Relaxed structures: AgInSn

In AgInSn, every Ag atom was replaced by Ni, Cu, Pd or Au. Each began in the structure of AgInSn, and the atoms and the lattice relaxed within its symmetry.

AgInSn (R3m), relaxed in r2SCAN (VASP):
{"group": "R3m", "cell": {"a": 3.333, "c": 21.769}, "sites": [["Ag", "3a", 0, 0, 0.7762], ["In", "3a", 0, 0, 0.0073], ["Sn", "3a", 0, 0, 0.2165]]}

AgInSn (R3m), relaxed in PBEsol (VASP):
{"group": "R3m", "cell": {"a": 3.285, "c": 21.668}, "sites": [["Ag", "3a", 0, 0, 0.2235], ["In", "3a", 0, 0, 0.9925], ["Sn", "3a", 0, 0, 0.784]]}

AgInSn (R3m), relaxed in MS-PBEl (VASP):
{"group": "R3m", "cell": {"a": 3.306, "c": 21.846}, "sites": [["Ag", "3a", 0, 0, 0.7764], ["In", "3a", 0, 0, 0.0072], ["Sn", "3a", 0, 0, 0.2164]]}

NiInSn (R3m), unstable to distortion according to a learned potential, relaxed in PBEsol (VASP):
{"group": "R3m", "cell": {"a": 3.309, "c": 18.647}, "sites": [["In", "3a", 0, 0, 0.0148], ["Ni", "3a", 0, 0, 0.7794], ["Sn", "3a", 0, 0, 0.2059]]}

CuInSn (R3m), unstable to distortion according to a learned potential, relaxed in PBEsol (VASP):
{"group": "R3m", "cell": {"a": 3.379, "c": 19.035}, "sites": [["Cu", "3a", 0, 0, 0.2222], ["In", "3a", 0, 0, 0.9873], ["Sn", "3a", 0, 0, 0.7905]]}

PdInSn (R3m), unstable to distortion according to a learned potential, relaxed in PBEsol (VASP):
{"group": "R3m", "cell": {"a": 3.335, "c": 19.614}, "sites": [["In", "3a", 0, 0, 0.9899], ["Pd", "3a", 0, 0, 0.2214], ["Sn", "3a", 0, 0, 0.7887]]}

AuInSn (R3m), unstable to distortion according to a learned potential, relaxed in PBEsol (VASP):
{"group": "R3m", "cell": {"a": 3.577, "c": 19.039}, "sites": [["Au", "3a", 0, 0, 0.7774], ["In", "3a", 0, 0, 0.0097], ["Sn", "3a", 0, 0, 0.2128]]}

AuInSn (R3m), unstable to distortion according to a learned potential, relaxed in MS-PBEl (VASP):
{"group": "R3m", "cell": {"a": 3.623, "c": 18.955}, "sites": [["Au", "3a", 0, 0, 0.778], ["In", "3a", 0, 0, 0.0101], ["Sn", "3a", 0, 0, 0.212]]}

PdInSn (R3m), held on the lattice of AgInSn, relaxed in r2SCAN (VASP):
{"group": "R3m", "cell": {"a": 3.334, "c": 21.762}, "sites": [["In", "3a", 0, 0, 0.9843], ["Pd", "3a", 0, 0, 0.2213], ["Sn", "3a", 0, 0, 0.7945]]}

PdInSn (R3m), held on the lattice of AgInSn, relaxed in PBEsol (VASP):
{"group": "R3m", "cell": {"a": 3.284, "c": 21.677}, "sites": [["In", "3a", 0, 0, 0.0149], ["Pd", "3a", 0, 0, 0.7785], ["Sn", "3a", 0, 0, 0.2066]]}
